Relaxed structures: InGa3Al2N6

In InGa3Al2N6, one Al atom in 6 (site 1 of 2) was replaced by Cd or Hg. All runs used one cell of 36 atoms, in which the atoms and the lattice relaxed.

Cd substituting for Al (site 1 of 2) in InGa3Al2N6 (P3m1), 1 in 6, spin-polarized, relaxed in PBEsol (VASP):
{"group": "P31m", "cell": {"a": 5.602, "c": 15.817}, "sites": [["Al", "2b", "1/3", "2/3", 0.512], ["Al", "3c", 0, 0.3357, 0.6712], ["Cd", "1a", 0, 0, 0.5087], ["Ga", "1a", 0, 0, 0.1577], ["Ga", "1a", 0, 0, 0.8281], ["Ga", "2b", "1/3", "2/3", 0.1551], ["Ga", "2b", "1/3", "2/3", 0.8312], ["Ga", "3c", 0, 0.3315, 0.9929], ["In", "3c", 0, 0.3386, 0.3379], ["N", "1a", 0, 0, 0.2809], ["N", "1a", 0, 0, 0.6489], ["N", "1a", 0, 0, 0.9533], ["N", "2b", "1/3", "2/3", 0.2762], ["N", "2b", "1/3", "2/3", 0.6338], ["N", "2b", "1/3", "2/3", 0.9554], ["N", "3c", 0, 0.3318, 0.117], ["N", "3c", 0, 0.3371, 0.7923], ["N", "3c", 0, 0.3807, 0.4705]]}

Hg substituting for Al (site 1 of 2) in InGa3Al2N6 (P3m1), 1 in 6, spin-polarized, relaxed in PBEsol (VASP):
{"group": "P31m", "cell": {"a": 5.607, "c": 15.838}, "sites": [["Al", "2b", "1/3", "2/3", 0.5126], ["Al", "3c", 0, 0.3366, 0.6718], ["Ga", "1a", 0, 0, 0.1575], ["Ga", "1a", 0, 0, 0.8284], ["Ga", "2b", "1/3", "2/3", 0.1548], ["Ga", "2b", "1/3", "2/3", 0.8318], ["Ga", "3c", 0, 0.3315, 0.993], ["Hg", "1a", 0, 0, 0.5075], ["In", "3c", 0, 0.3386, 0.3372], ["N", "1a", 0, 0, 0.2806], ["N", "1a", 0, 0, 0.6508], ["N", "1a", 0, 0, 0.9533], ["N", "2b", "1/3", "2/3", 0.2758], ["N", "2b", "1/3", "2/3", 0.634], ["N", "2b", "1/3", "2/3", 0.9556], ["N", "3c", 0, 0.3318, 0.1169], ["N", "3c", 0, 0.3374, 0.7926], ["N", "3c", 0, 0.3883, 0.4694]]}
